Relaxed structures from a DFT study of interstitial Ti in BP (F-43m)

They can include metastable forms and reference structures, such as a clean host or a free molecule. Learned potentials proposed many of the starting structures, and made any amorphous part.

A periodic cell (B27P27Ti, charge +4), relaxed in DD-RSH-CAM:
55
Lattice="-6.8043 0 6.8043 0 6.8043 6.8043 -6.8043 6.8043 0" pbc="T T T"
B -2.256 2.254 0.044
B -4.571 4.57 0.044
B -6.815 6.814 0.041
B -2.263 0.035 2.27
B -4.546 2.281 2.287
B -0.038 2.263 2.267
B -2.281 4.543 2.288
B -6.788 4.562 2.267
B -4.564 6.789 2.27
P -3.413 3.412 3.408
P -5.67 5.669 3.418
P -7.961 7.96 3.417
B -2.286 2.286 4.546
B -4.541 4.538 4.547
B -6.816 6.815 4.512
B -4.576 0.033 4.587
B -6.795 2.249 4.587
B -9.017 4.6 4.598
B -0.032 4.575 4.587
B -2.25 6.791 4.588
B -4.612 9.025 4.597
P -5.674 3.418 5.67
P -7.912 5.719 5.713
P -3.42 5.669 5.673
P -5.719 7.91 5.713
P -10.212 7.96 5.672
P -7.957 10.211 5.67
B -4.572 2.259 6.8
B -6.814 4.523 6.813
B -2.256 4.566 6.8
B -9.107 6.816 6.814
B -4.525 6.813 6.814
B -6.817 9.106 6.813
P -10.218 10.217 7.803
P -5.722 5.721 7.907
P -7.91 7.909 7.907
P -7.956 3.423 7.955
P -10.208 5.674 7.957
P -12.486 7.949 7.96
P -3.423 7.954 7.957
P -5.676 10.205 7.955
P -7.95 12.483 7.96
B -4.611 4.603 9.009
B -9.022 9.026 9.009
B -6.816 6.815 9.105
P -7.956 5.672 10.211
P -10.207 7.8 10.224
P -5.675 7.956 10.211
P -12.633 10.227 10.22
Ti -10.218 10.217 10.235
P -7.801 10.206 10.22
P -10.228 12.632 10.224
P -7.94 7.938 12.506
P -12.494 12.495 12.505
P -10.218 10.216 12.647

A periodic cell (B27P27Ti, charge -2), relaxed in DD-RSH-CAM:
55
Lattice="-6.8043 0 6.8043 0 6.8043 6.8043 -6.8043 6.8043 0" pbc="T T T"
B -0.012 0.01 0.014
B -2.273 2.275 0.032
B -4.552 4.552 0.033
B -2.264 0.029 2.274
B -4.545 2.281 2.285
B -0.024 2.263 2.28
B -2.28 4.546 2.287
B -6.801 4.559 2.277
B -4.565 6.797 2.279
P -3.413 3.412 3.417
P -5.69 5.684 3.406
P -7.944 7.942 3.405
B -4.544 0.019 4.563
B -6.808 2.281 4.561
B -4.551 4.548 4.554
B -0.021 4.545 4.563
B -9.018 4.615 4.609
B -6.821 6.811 4.554
B -2.281 6.803 4.565
B -4.598 9.029 4.63
B -9.081 9.079 4.555
P -5.685 3.406 5.682
P -7.937 5.691 5.701
P -3.41 5.682 5.682
P -10.223 7.944 5.683
P -5.697 7.934 5.693
P -7.948 10.222 5.682
B -4.557 2.268 6.802
B -6.81 4.542 6.834
B -2.273 4.553 6.804
B -9.085 6.82 6.835
B -4.543 6.811 6.829
B -6.818 9.088 6.828
P -10.219 10.212 7.83
P -7.946 3.403 7.949
P -10.228 5.684 7.949
P -12.487 7.947 7.943
P -3.402 7.949 7.945
P -5.682 10.227 7.945
P -7.95 12.484 7.942
P -5.678 5.679 7.954
P -7.948 7.953 7.954
B -4.582 4.576 9.036
B -9.07 9.033 9.032
B -6.814 6.815 9.104
P -7.948 5.682 10.229
P -10.238 7.839 10.201
P -5.681 7.948 10.226
P -12.591 10.195 10.205
Ti -10.216 10.218 10.208
P -7.846 10.253 10.214
P -10.181 12.594 10.212
P -7.958 7.957 12.479
P -12.477 12.477 12.479
P -10.23 10.205 12.591

A periodic cell (B27P27Ti, net moment 2 μB), relaxed in DD-RSH-CAM:
55
Lattice="-6.8043 0 6.8043 0 6.8043 6.8043 -6.8043 6.8043 0" pbc="T T T"
B -2.254 2.256 0.022
B -4.548 4.542 0.022
B -6.804 6.802 0.006
B -2.248 0.018 2.261
B -0.03 2.245 2.255
B -4.533 2.268 2.276
B -6.79 4.549 2.268
B -2.27 4.533 2.275
B -4.555 6.786 2.263
P -3.4 3.399 3.402
P -5.671 5.669 3.397
P -7.937 7.932 3.399
B -4.535 4.534 4.54
B -6.797 6.806 4.536
B -9.072 9.069 4.543
B -4.548 0.013 4.556
B -6.791 2.262 4.557
B -0.021 4.546 4.558
B -9.009 4.624 4.614
B -2.259 6.788 4.556
B -4.629 9.021 4.584
P -5.669 3.401 5.668
P -7.902 5.695 5.7
P -3.4 5.666 5.668
P -10.211 7.936 5.667
P -5.686 7.916 5.695
P -7.937 10.206 5.668
B -4.551 2.25 6.789
B -6.795 4.528 6.82
B -2.25 4.545 6.79
B -9.083 6.803 6.814
B -4.524 6.797 6.818
B -6.802 9.081 6.814
P -10.188 10.187 7.804
P -7.94 3.397 7.935
P -10.212 5.667 7.939
P -5.678 5.679 7.931
P -12.48 7.936 7.932
P -7.921 7.919 7.917
P -3.397 7.937 7.938
P -5.67 10.208 7.941
P -7.937 12.473 7.935
B -4.597 4.552 9.013
B -9.024 9.017 9.002
B -6.801 6.801 9.091
P -7.939 5.667 10.209
P -10.207 7.833 10.196
P -5.669 7.939 10.208
P -12.624 10.169 10.205
Ti -10.225 10.223 10.198
P -7.846 10.212 10.208
P -10.155 12.603 10.228
P -7.94 7.939 12.472
P -12.473 12.468 12.469
P -10.187 10.217 12.581

A periodic cell (B27P27Ti, charge +1, net moment 1 μB), relaxed in DD-RSH-CAM:
55
Lattice="-6.8043 0 6.8043 0 6.8043 6.8043 -6.8043 6.8043 0" pbc="T T T"
B -2.261 2.267 0.014
B -4.548 4.538 0.015
B -6.806 6.805 0.007
B -2.249 0.016 2.265
B -4.533 2.269 2.277
B -0.022 2.253 2.266
B -2.272 4.532 2.277
B -6.776 4.554 2.258
B -4.558 6.783 2.262
P -3.403 3.401 3.402
P -5.671 5.671 3.402
P -7.938 7.936 3.402
B -4.535 4.535 4.543
B -6.807 6.801 4.542
B -9.074 9.072 4.542
B -4.549 0.013 4.556
B -6.782 2.255 4.56
B -0.019 4.543 4.561
B -8.962 4.617 4.58
B -2.254 6.787 4.555
B -4.635 8.97 4.592
P -5.671 3.399 5.667
P -7.911 5.698 5.716
P -3.396 5.669 5.664
P -10.211 7.937 5.664
P -5.705 7.902 5.718
P -7.938 10.204 5.667
B -4.559 2.247 6.777
B -6.796 4.525 6.823
B -2.245 4.555 6.776
B -9.087 6.813 6.823
B -4.521 6.793 6.821
B -6.815 9.078 6.825
P -10.211 10.209 7.761
P -7.941 3.401 7.941
P -10.208 5.664 7.94
P -5.679 5.682 7.929
P -12.477 7.939 7.935
P -7.932 7.925 7.934
P -3.401 7.941 7.94
P -5.667 10.204 7.939
P -7.935 12.473 7.934
B -4.562 4.539 8.976
B -9.039 9.077 8.984
B -6.805 6.803 9.093
P -7.94 5.665 10.205
P -10.26 7.808 10.246
P -5.668 7.939 10.205
P -12.588 10.176 10.241
Ti -10.198 10.194 10.18
P -7.797 10.246 10.234
P -10.171 12.586 10.239
P -7.94 7.943 12.468
P -10.217 10.204 12.536
P -12.475 12.47 12.47
